Relaxed structures: SbVSe4

In SbVSe4, one V atom in 4 was replaced by Ti, Mo or W. All runs used one cell of 24 atoms, in which the atoms and the lattice relaxed.

Ti substituting for V in SbVSe4 (P-6m2), 1 in 4, spin-polarized, relaxed in PBE+D3(BJ) (GPAW):
{"group": "P-6m2", "cell": {"a": 6.992, "c": 12.7}, "sites": [["Sb", "1f", "2/3", "1/3", 0.5], ["Sb", "3k", 0.1667, 0.3333, 0.5], ["Se", "2g", 0, 0, 0.3494], ["Se", "2i", "2/3", "1/3", 0.1203], ["Se", "6n", 0.1697, 0.3395, 0.1226], ["Se", "6n", 0.5002, 0.0003, 0.3493], ["Ti", "1a", 0, 0, 0], ["V", "3j", 0.002, 0.501, 0]]}

Mo substituting for V in SbVSe4 (P-6m2), 1 in 4, spin-polarized, relaxed in PBE+D3(BJ) (GPAW):
{"group": "P-6m2", "cell": {"a": 6.916, "c": 12.815}, "sites": [["Mo", "1a", 0, 0, 0], ["Sb", "1f", "2/3", "1/3", 0.5], ["Sb", "3k", 0.1669, 0.3338, 0.5], ["Se", "2g", 0, 0, 0.3501], ["Se", "2i", "2/3", "1/3", 0.1196], ["Se", "6n", 0.1684, 0.3368, 0.1223], ["Se", "6n", 0.5002, 0.0005, 0.3495], ["V", "3j", 0.0022, 0.5011, 0]]}

W substituting for V in SbVSe4 (P-6m2), 1 in 4, spin-polarized, relaxed in PBE+D3(BJ) (GPAW):
{"group": "P-6m2", "cell": {"a": 6.912, "c": 12.867}, "sites": [["Sb", "1f", "2/3", "1/3", 0.5], ["Sb", "3k", 0.1669, 0.3338, 0.5], ["Se", "2g", 0, 0, 0.3506], ["Se", "2i", "2/3", "1/3", 0.1198], ["Se", "6n", 0.1679, 0.3358, 0.1221], ["Se", "6n", 0.5002, 0.0005, 0.3501], ["V", "3j", 0.0005, 0.5002, 0], ["W", "1a", 0, 0, 0]]}
